BaAgZn2 (R-3m)

This crystal was built from BaCuZn2 (R-3m) by replacing Cu by Ag.

We optimised the atoms and lattice with plane-wave r2SCAN in our DFT code, keeping the symmetry. For comparison we relaxed it with the hybrid HSE06 (our DFT code).

Computing times, on virtual CPUs of a shared AMD EPYC server
Method | k-points | One run
r2SCAN (our DFT code) | 10×10×10 | 59 s on 1 CPU
SCAN (VASP) | 10×10×10 | not given
OFR2 (VASP) | 10×10×10 | not given
HSE06 (our DFT code) | 8×8×8 | 63 s on 6 CPUs
HISS+SOC (our DFT code) | 8×8×8 | 2.5 min on 16 CPUs
One run is the wall time to compute the 4-atom cell from scratch, at fixed geometry with those k-points, plus any analysis of its bands, orbitals and charges, which differs between methods.

The plasma energy is the unscreened one, from the bands' slopes on the Fermi surface, which was sampled on a fine grid of its own, and not on the k-mesh. It is not the plasmon's energy, which is shifted by transitions between bands. Among metals that have been measured, Drude fits to optical data mostly come within 10% of such values for simple and noble metals. They are up to about 40% lower for transition metals and their compounds, and lower still for strongly correlated ones. The mean over directions is a root mean square, and can be far from the value in any one direction: here the values in the basal plane and along c differ by a factor of up to 1.7. The resistivity is only the part that phonons cause in a perfect, ordered crystal, by the Boltzmann equation with harmonic phonons and no thermal expansion. In tests, half of 74 compounds measured 1.1 to 2 times r2SCAN's value, or 1.2 to 2.1 times PBEsol's, in part from their defects. A quarter measured more, carbides often several times as much, and a few about a third less than was computed. The mean over directions is the inverse of the mean conductivity, and is near a polycrystal's value. HSE06 tends to make a metal's bands too wide and its moments too large, so a GGA is often nearer to measurement.

{"space_group": "R-3m (No. 166, hexagonal axes)", "abc_angstrom": [4.529, 4.529, 17.334], "angles": [90, 90, 120], "sites": [["Ag", "3b", 0, 0, 0.5], ["Zn", "6c", 0, 0, 0.1921], ["Ba", "3a", 0, 0, 0]]}

At 0 K, r2SCAN finds no imaginary vibration in a supercell of 256 atoms.

Property | r2SCAN | HSE06
Formation energy (eV/atom) | −0.206 | −0.195
Volume per atom (Å³) | 25.66 | 26.60
Resistivity from phonons at 300 K (mean over directions), in μΩ cm | 42.1 | n/a
Drude plasma energy (mean over directions), in eV | 4.96 | n/a

It has no band gap in r2SCAN. It has none in HSE06 or HISS+SOC either. LDA in the program GPAW disagrees on the volume per atom, giving 23.58 Å³. Local-orbital PBEsol in the program SIESTA disagrees on the volume per atom, giving 23.78 Å³.